HfTiFe3Sb2 (R3m)

HfTiFe3Sb2 was built from Ti2Fe3As2 (R3m) by making a 1 + 1 superlattice of Ti and Hf (0001) planes (on the ordered crystal's own axes), then replacing As by Sb.

How was it computed?
We optimised the atoms and lattice with plane-wave HSE06 in VASP, keeping the symmetry. For comparison we relaxed it with r2SCAN (VASP) and the machine-learned potential MACE-MPA-0.

Computing times, on virtual CPUs of a shared Intel Xeon server
Method | k-points | One run
HSE06 (VASP) | 3×3×3 | 9.1 min on 2 CPUs
r2SCAN (VASP) | 7×7×7 | 3.8 min on 1 CPU
revTPSS (VASP) | 7×7×7 | 6.2 min on 1 CPU
MACE-MPA-0 | n/a | under 1 s on 1 CPU
One run is the wall time to compute the 7-atom cell from scratch, at fixed geometry with those k-points, plus any analysis of its bands, orbitals and charges, which differs between methods. Semilocal runs correct the energies, forces and stresses of HSE06 (VASP) for a coarse k-mesh, and a single run's time leaves them out.

The properties listed below are for a state with no moment on Fe. Spin-orbit coupling is left out of the properties listed below, though the crystal holds Sb. Optical values are for the mean permittivity over polarisations, from direct transitions, broadened by 0.1 eV or more, and lack excitons, local fields and phonons. They have a k-mesh of their own (12×12×12), which can leave them a few per cent off. For HSE06 they come from its own bands, often on a coarser mesh. The onset of absorption is not the band gap. In tests on known crystals, it was typically 23% too low in PBEsol and 8% too low in r2SCAN, but 9% too high with the hybrid HSE06. The HSE06 k-mesh is coarse, which can put its gap about 0.1 eV off.

What does the calculation predict?
Property | HSE06 | r2SCAN | MACE-MPA-0
Band gap (eV) | 1.73 | 0.87 | n/a
Formation energy (eV/atom) | −0.002 | −0.230 | −0.347
Volume per atom (Å³) | 15.06 | 15.40 | 15.63
Onset of strong absorption (10 per μm), in eV | 2.06 | 1.19 | n/a
Reflectance at 589 nm (%) | 50.7 | 52.0 | n/a
Refractive index at 589 nm | 5.87 | 4.72 | n/a

In HSE06 the gap is indirect.

What is known of its stability?
At 0 K, PBEsol in the program VASP finds no imaginary vibration at the zone centre.

Where are the atoms?
{"space_group": "R3m (No. 160, hexagonal axes)", "abc_angstrom": [4.2, 4.2, 20.712], "angles": [90, 90, 120], "sites": [["Hf", "3a", 0, 0, 0.0019], ["Ti", "3a", 0, 0, 0.508], ["Fe", "3a", 0, 0, 0.8747], ["Fe", "3a", 0, 0, 0.3856], ["Fe", "3a", 0, 0, 0.1303], ["Sb", "3a", 0, 0, 0.752], ["Sb", "3a", 0, 0, 0.2561]]}